Relaxed structures: Nb2S3Se

The S and Se atoms of Nb2S3Se were arranged in different patterns on the sites that they share. All patterns used one cell of 12 atoms with 8 of these sites, and the atoms and the lattice relaxed.

Nb2S3Se (P-6m2), P-6m2 order with 15% unlike pairs, relaxed in PBE+D3(BJ) (VASP):
{"group": "P-6m2", "cell": {"a": 3.333, "c": 24.043}, "sites": [["Nb", "1c", "1/3", "2/3", 0], ["Nb", "1d", "1/3", "2/3", 0.5], ["Nb", "2i", "2/3", "1/3", 0.2548], ["S", "2h", "1/3", "2/3", 0.19], ["S", "2h", "1/3", "2/3", 0.319], ["S", "2i", "2/3", "1/3", 0.4355], ["Se", "2i", "2/3", "1/3", 0.0713]]}

Nb2S3Se (P-6m2), P-6m2 order with 20% unlike pairs, relaxed in PBE+D3(BJ) (VASP):
{"group": "P-6m2", "cell": {"a": 3.334, "c": 24.07}, "sites": [["Nb", "1e", "2/3", "1/3", 0], ["Nb", "1f", "2/3", "1/3", 0.5], ["Nb", "2h", "1/3", "2/3", 0.2434], ["S", "2h", "1/3", "2/3", 0.0644], ["S", "2h", "1/3", "2/3", 0.4355], ["S", "2i", "2/3", "1/3", 0.1804], ["Se", "2i", "2/3", "1/3", 0.3158]]}
